Relaxed structures: Au2AgZn

Hydrostatic pressure was applied to Au2AgZn. The atoms and the lattice relaxed at each pressure.

Au2AgZn (P4/mmm), relaxed in r2SCAN (our DFT code):
{"group": "P4/mmm", "cell": {"a": 2.977, "c": 7.45}, "sites": [["Ag", "1a", 0, 0, 0], ["Au", "2h", 0.5, 0.5, 0.2722], ["Zn", "1b", 0, 0, 0.5]]}

Au2AgZn (P4/mmm), relaxed in PBEsol (our DFT code):
{"group": "P4/mmm", "cell": {"a": 2.939, "c": 7.43}, "sites": [["Ag", "1a", 0, 0, 0], ["Au", "2h", 0.5, 0.5, 0.2698], ["Zn", "1b", 0, 0, 0.5]]}

Au2AgZn (P4/mmm), relaxed in WC (GPAW):
{"group": "P4/mmm", "cell": {"a": 2.966, "c": 7.392}, "sites": [["Ag", "1a", 0, 0, 0], ["Au", "2h", 0.5, 0.5, 0.2702], ["Zn", "1b", 0, 0, 0.5]]}

Au2AgZn (P4/mmm), relaxed in MS-B86bl (VASP):
{"group": "P4/mmm", "cell": {"a": 2.948, "c": 7.491}, "sites": [["Ag", "1a", 0, 0, 0], ["Au", "2h", 0.5, 0.5, 0.2705], ["Zn", "1b", 0, 0, 0.5]]}

Au2AgZn (P4/mmm), relaxed in r2SCAN+SOC (our DFT code):
{"group": "P4/mmm", "cell": {"a": 2.947, "c": 7.551}, "sites": [["Ag", "1a", 0, 0, 0], ["Au", "2h", 0.5, 0.5, 0.2717], ["Zn", "1b", 0, 0, 0.5]]}

Au2AgZn (P4/mmm), relaxed in HISS (our DFT code):
{"group": "P4/mmm", "cell": {"a": 2.989, "c": 7.45}, "sites": [["Ag", "1a", 0, 0, 0], ["Au", "2h", 0.5, 0.5, 0.2718], ["Zn", "1b", 0, 0, 0.5]]}

Au2AgZn (P4/mmm), at 4 GPa, relaxed in r2SCAN (our DFT code):
{"group": "P4/mmm", "cell": {"a": 2.947, "c": 7.388}, "sites": [["Ag", "1a", 0, 0, 0], ["Au", "2h", 0.5, 0.5, 0.2714], ["Zn", "1b", 0, 0, 0.5]]}

Au2AgZn (P4/mmm), at 4 GPa, relaxed in PBEsol (our DFT code):
{"group": "P4/mmm", "cell": {"a": 2.914, "c": 7.367}, "sites": [["Ag", "1a", 0, 0, 0], ["Au", "2h", 0.5, 0.5, 0.2695], ["Zn", "1b", 0, 0, 0.5]]}

Au2AgZn (P4/mmm), at 4 GPa, relaxed in WC (GPAW):
{"group": "P4/mmm", "cell": {"a": 2.941, "c": 7.325}, "sites": [["Ag", "1a", 0, 0, 0], ["Au", "2h", 0.5, 0.5, 0.2698], ["Zn", "1b", 0, 0, 0.5]]}

Au2AgZn (P4/mmm), at 4 GPa, relaxed in MS-B86bl (VASP):
{"group": "P4/mmm", "cell": {"a": 2.915, "c": 7.45}, "sites": [["Ag", "1a", 0, 0, 0], ["Au", "2h", 0.5, 0.5, 0.2696], ["Zn", "1b", 0, 0, 0.5]]}

Au2AgZn (P4/mmm), at 4 GPa, relaxed in r2SCAN+SOC (our DFT code):
{"group": "P4/mmm", "cell": {"a": 2.917, "c": 7.495}, "sites": [["Ag", "1a", 0, 0, 0], ["Au", "2h", 0.5, 0.5, 0.2709], ["Zn", "1b", 0, 0, 0.5]]}

Au2AgZn (P4/mmm), at 4 GPa, relaxed in HSE06 (our DFT code):
{"group": "P4/mmm", "cell": {"a": 2.964, "c": 7.387}, "sites": [["Ag", "1a", 0, 0, 0], ["Au", "2h", 0.5, 0.5, 0.2704], ["Zn", "1b", 0, 0, 0.5]]}

Au2AgZn (P4/mmm), at 4 GPa, relaxed in HISS (our DFT code):
{"group": "P4/mmm", "cell": {"a": 2.961, "c": 7.369}, "sites": [["Ag", "1a", 0, 0, 0], ["Au", "2h", 0.5, 0.5, 0.2712], ["Zn", "1b", 0, 0, 0.5]]}

Au2AgZn (P4/mmm), at 8 GPa, relaxed in r2SCAN (our DFT code):
{"group": "P4/mmm", "cell": {"a": 2.921, "c": 7.334}, "sites": [["Ag", "1a", 0, 0, 0], ["Au", "2h", 0.5, 0.5, 0.2709], ["Zn", "1b", 0, 0, 0.5]]}

Au2AgZn (P4/mmm), at 8 GPa, relaxed in PBEsol (our DFT code):
{"group": "P4/mmm", "cell": {"a": 2.891, "c": 7.316}, "sites": [["Ag", "1a", 0, 0, 0], ["Au", "2h", 0.5, 0.5, 0.2692], ["Zn", "1b", 0, 0, 0.5]]}

Au2AgZn (P4/mmm), at 8 GPa, relaxed in WC (GPAW):
{"group": "P4/mmm", "cell": {"a": 2.919, "c": 7.267}, "sites": [["Ag", "1a", 0, 0, 0], ["Au", "2h", 0.5, 0.5, 0.2696], ["Zn", "1b", 0, 0, 0.5]]}

Au2AgZn (P4/mmm), at 8 GPa, relaxed in MS-B86bl (VASP):
{"group": "P4/mmm", "cell": {"a": 2.894, "c": 7.382}, "sites": [["Ag", "1a", 0, 0, 0], ["Au", "2h", 0.5, 0.5, 0.2692], ["Zn", "1b", 0, 0, 0.5]]}

Au2AgZn (P4/mmm), at 8 GPa, relaxed in r2SCAN+SOC (our DFT code):
{"group": "P4/mmm", "cell": {"a": 2.892, "c": 7.446}, "sites": [["Ag", "1a", 0, 0, 0], ["Au", "2h", 0.5, 0.5, 0.2704], ["Zn", "1b", 0, 0, 0.5]]}

Au2AgZn (P4/mmm), at 8 GPa, relaxed in HSE06 (our DFT code):
{"group": "P4/mmm", "cell": {"a": 2.939, "c": 7.316}, "sites": [["Ag", "1a", 0, 0, 0], ["Au", "2h", 0.5, 0.5, 0.27], ["Zn", "1b", 0, 0, 0.5]]}

Au2AgZn (P4/mmm), at 8 GPa, relaxed in HISS (our DFT code):
{"group": "P4/mmm", "cell": {"a": 2.936, "c": 7.3}, "sites": [["Ag", "1a", 0, 0, 0], ["Au", "2h", 0.5, 0.5, 0.2708], ["Zn", "1b", 0, 0, 0.5]]}

Au2AgZn (P4/mmm), at 12 GPa, relaxed in r2SCAN (our DFT code):
{"group": "P4/mmm", "cell": {"a": 2.9, "c": 7.284}, "sites": [["Ag", "1a", 0, 0, 0], ["Au", "2h", 0.5, 0.5, 0.2705], ["Zn", "1b", 0, 0, 0.5]]}

Au2AgZn (P4/mmm), at 12 GPa, relaxed in PBEsol (our DFT code):
{"group": "P4/mmm", "cell": {"a": 2.866, "c": 7.295}, "sites": [["Ag", "1a", 0, 0, 0], ["Au", "2h", 0.5, 0.5, 0.2688], ["Zn", "1b", 0, 0, 0.5]]}

Au2AgZn (P4/mmm), at 12 GPa, relaxed in WC (GPAW):
{"group": "P4/mmm", "cell": {"a": 2.899, "c": 7.218}, "sites": [["Ag", "1a", 0, 0, 0], ["Au", "2h", 0.5, 0.5, 0.2694], ["Zn", "1b", 0, 0, 0.5]]}

Au2AgZn (P4/mmm), at 12 GPa, relaxed in MS-B86bl (VASP):
{"group": "P4/mmm", "cell": {"a": 2.871, "c": 7.342}, "sites": [["Ag", "1a", 0, 0, 0], ["Au", "2h", 0.5, 0.5, 0.2689], ["Zn", "1b", 0, 0, 0.5]]}

Au2AgZn (P4/mmm), at 12 GPa, relaxed in r2SCAN+SOC (our DFT code):
{"group": "P4/mmm", "cell": {"a": 2.871, "c": 7.395}, "sites": [["Ag", "1a", 0, 0, 0], ["Au", "2h", 0.5, 0.5, 0.27], ["Zn", "1b", 0, 0, 0.5]]}

Au2AgZn (P4/mmm), at 12 GPa, relaxed in HSE06 (our DFT code):
{"group": "P4/mmm", "cell": {"a": 2.918, "c": 7.253}, "sites": [["Ag", "1a", 0, 0, 0], ["Au", "2h", 0.5, 0.5, 0.2698], ["Zn", "1b", 0, 0, 0.5]]}

Au2AgZn (P4/mmm), at 12 GPa, relaxed in HISS (our DFT code):
{"group": "P4/mmm", "cell": {"a": 2.917, "c": 7.232}, "sites": [["Ag", "1a", 0, 0, 0], ["Au", "2h", 0.5, 0.5, 0.2705], ["Zn", "1b", 0, 0, 0.5]]}

Au2AgZn (P4/mmm), at 16 GPa, relaxed in r2SCAN (our DFT code) (doubtful):
{"group": "P4/mmm", "cell": {"a": 2.88, "c": 7.238}, "sites": [["Ag", "1a", 0, 0, 0], ["Au", "2h", 0.5, 0.5, 0.2703], ["Zn", "1b", 0, 0, 0.5]]}

Au2AgZn (P4/mmm), at 16 GPa, relaxed in PBEsol (our DFT code):
{"group": "P4/mmm", "cell": {"a": 2.846, "c": 7.261}, "sites": [["Ag", "1a", 0, 0, 0], ["Au", "2h", 0.5, 0.5, 0.2686], ["Zn", "1b", 0, 0, 0.5]]}

Au2AgZn (P4/mmm), at 16 GPa, relaxed in WC (GPAW):
{"group": "P4/mmm", "cell": {"a": 2.882, "c": 7.173}, "sites": [["Ag", "1a", 0, 0, 0], ["Au", "2h", 0.5, 0.5, 0.2692], ["Zn", "1b", 0, 0, 0.5]]}

Au2AgZn (P4/mmm), at 16 GPa, relaxed in MS-B86bl (VASP):
{"group": "P4/mmm", "cell": {"a": 2.839, "c": 7.351}, "sites": [["Ag", "1a", 0, 0, 0], ["Au", "2h", 0.5, 0.5, 0.2684], ["Zn", "1b", 0, 0, 0.5]]}

Au2AgZn (P4/mmm), at 16 GPa, relaxed in r2SCAN+SOC (our DFT code):
{"group": "P4/mmm", "cell": {"a": 2.852, "c": 7.35}, "sites": [["Ag", "1a", 0, 0, 0], ["Au", "2h", 0.5, 0.5, 0.2697], ["Zn", "1b", 0, 0, 0.5]]}

Au2AgZn (P4/mmm), at 16 GPa, relaxed in HSE06 (our DFT code):
{"group": "P4/mmm", "cell": {"a": 2.901, "c": 7.189}, "sites": [["Ag", "1a", 0, 0, 0], ["Au", "2h", 0.5, 0.5, 0.2696], ["Zn", "1b", 0, 0, 0.5]]}

Au2AgZn (P4/mmm), at 16 GPa, relaxed in HISS (our DFT code):
{"group": "P4/mmm", "cell": {"a": 2.899, "c": 7.172}, "sites": [["Ag", "1a", 0, 0, 0], ["Au", "2h", 0.5, 0.5, 0.2703], ["Zn", "1b", 0, 0, 0.5]]}
